Relaxed structures: In2AlP2Sb

One point defect at a time was put into In2AlP2Sb: Al vacancy; In vacancy (next to 4 P). The perfect cell has 30 atoms. Its lattice was held, and the atoms relaxed.

A neutral Al vacancy in In2AlP2Sb (Imm2), 30-atom cell, relaxed in PBEsol:
29
Lattice="4.2334 0 8.3812 8.4668 0 -4.1906 2.1167 8.9348 -6.2859" pbc="T T T"
In 6.322 8.753 -6.36
P 4.203 7.325 -6.278
P 8.459 7.299 -6.298
In 10.583 8.722 -6.286
P 10.578 4.256 -4.154
P 6.35 4.441 -4.191
In 4.139 5.811 -4.211
In 8.561 5.811 -4.17
Sb 8.328 1.646 -2.09
Al 6.155 3.231 -2.119
P 4.241 7.299 -2.083
P 8.497 7.325 -2.104
P 12.7 7.435 -2.095
Sb 3.659 1.836 -2.037
Al 10.543 3.234 -2.027
In 6.378 8.753 -2.021
In 10.556 8.848 -1.977
P 6.293 4.451 -0.052
In 12.832 5.853 -0.06
In 8.467 5.867 0
P 10.64 4.451 0.052
In 4.101 5.853 0.06
Al 6.391 3.234 2.027
In 6.377 8.848 1.977
Sb 4.233 1.612 2.095
Sb 8.606 1.646 2.09
Al 10.779 3.231 2.119
P 6.356 4.256 4.154
Sb 4.808 1.836 6.227

A neutral In vacancy (next to 4 P) in In2AlP2Sb (Imm2), 30-atom cell, spin-polarized, relaxed in PBEsol:
29
Lattice="4.2334 0 8.3812 8.4668 0 -4.1906 2.1167 8.9348 -6.2859" pbc="T T T"
P 4.224 7.357 -6.276
P 8.476 7.357 -6.296
In 10.705 8.647 -6.293
In 6.35 8.777 -6.286
P 6.337 4.447 -4.18
P 10.714 4.574 -4.196
In 8.513 5.84 -4.192
In 4.233 5.961 -4.107
P 12.698 7.12 -2.363
Al 10.589 3.293 -2.17
Sb 4.24 1.663 -2.146
Sb 8.467 1.656 -2.095
P 8.467 7.355 -2.095
In 6.245 8.648 -2.071
In 10.689 8.648 -2.12
Al 2.133 3.303 -2.042
Al 6.344 3.293 -2.021
P 4.236 7.12 -1.827
In 12.7 5.961 -0.084
P 10.596 4.447 -0.01
P 6.22 4.574 0.006
In 8.421 5.84 0.001
Al 6.334 3.303 2.042
Sb 8.441 1.649 2.071
Sb 4.227 1.663 2.146
Al 10.583 3.222 2.095
In 6.229 8.647 2.102
P 6.35 4.46 4.191
Sb 4.26 1.649 6.311
